Relaxed structures: Ag6InSn

In Ag6InSn, every Sn atom was replaced by Si, Au or Pb. Each began in the structure of Ag6InSn, and the atoms and the lattice relaxed within its symmetry.

Ag6InSn (P4/mmm), relaxed in LAK (VASP):
{"group": "P4/mmm", "cell": {"a": 4.344, "c": 8.765}, "sites": [["Ag", "1c", 0.5, 0.5, 0], ["Ag", "1d", 0.5, 0.5, 0.5], ["Ag", "4i", 0, 0.5, 0.2471], ["In", "1a", 0, 0, 0], ["Sn", "1b", 0, 0, 0.5]]}

Ag6InSn (P4/mmm), relaxed in LDA (SIESTA):
{"group": "P4/mmm", "cell": {"a": 4.133, "c": 8.237}, "sites": [["Ag", "1c", 0.5, 0.5, 0], ["Ag", "1d", 0.5, 0.5, 0.5], ["Ag", "4i", 0, 0.5, 0.2475], ["In", "1a", 0, 0, 0], ["Sn", "1b", 0, 0, 0.5]]}

Ag6InSi (P4/mmm), relaxed in LDA (SIESTA):
{"group": "P4/mmm", "cell": {"a": 4.061, "c": 8.044}, "sites": [["Ag", "1c", 0.5, 0.5, 0], ["Ag", "1d", 0.5, 0.5, 0.5], ["Ag", "4i", 0, 0.5, 0.2606], ["In", "1a", 0, 0, 0], ["Si", "1b", 0, 0, 0.5]]}

Ag6InAu (P4/mmm), relaxed in LDA (SIESTA):
{"group": "P4/mmm", "cell": {"a": 4.107, "c": 7.987}, "sites": [["Ag", "1c", 0.5, 0.5, 0], ["Ag", "1d", 0.5, 0.5, 0.5], ["Ag", "4i", 0, 0.5, 0.2555], ["Au", "1b", 0, 0, 0.5], ["In", "1a", 0, 0, 0]]}

Ag6InPb (P4/mmm), relaxed in LAK (VASP):
{"group": "P4/mmm", "cell": {"a": 4.381, "c": 8.952}, "sites": [["Ag", "1c", 0.5, 0.5, 0], ["Ag", "1d", 0.5, 0.5, 0.5], ["Ag", "4i", 0, 0.5, 0.2385], ["In", "1a", 0, 0, 0], ["Pb", "1b", 0, 0, 0.5]]}

Ag6InPb (P4/mmm), relaxed in LDA (SIESTA):
{"group": "P4/mmm", "cell": {"a": 4.166, "c": 8.341}, "sites": [["Ag", "1c", 0.5, 0.5, 0], ["Ag", "1d", 0.5, 0.5, 0.5], ["Ag", "4i", 0, 0.5, 0.2408], ["In", "1a", 0, 0, 0], ["Pb", "1b", 0, 0, 0.5]]}
